Relaxed structures: Mn2RuSi

In Mn2RuSi, a fraction x of the Si atoms was replaced by Ge. Every composition used one cell of 16 atoms with 4 of these sites, and the atoms and the lattice relaxed.

Mn4Ru2SiGe (P-4m2), spin-polarized, relaxed in PBEsol (GPAW) (doubtful):
{"group": "P-4m2", "cell": {"a": 4.081, "c": 5.783}, "sites": [["Ge", "1c", 0.5, 0.5, 0.5], ["Mn", "1b", 0.5, 0.5, 0], ["Mn", "1d", 0, 0, 0.5], ["Mn", "2g", 0, 0.5, 0.2464], ["Ru", "2g", 0, 0.5, 0.7553], ["Si", "1a", 0, 0, 0]]}

Mn2RuGe (F-43m), spin-polarized, relaxed in PBEsol (GPAW) (doubtful):
{"group": "F-43m", "cell": {"a": 5.819}, "sites": [["Ge", "4c", 0.25, 0.25, 0.25], ["Mn", "4a", 0, 0, 0], ["Mn", "4d", 0.25, 0.25, 0.75], ["Ru", "4b", 0, 0, 0.5]]}
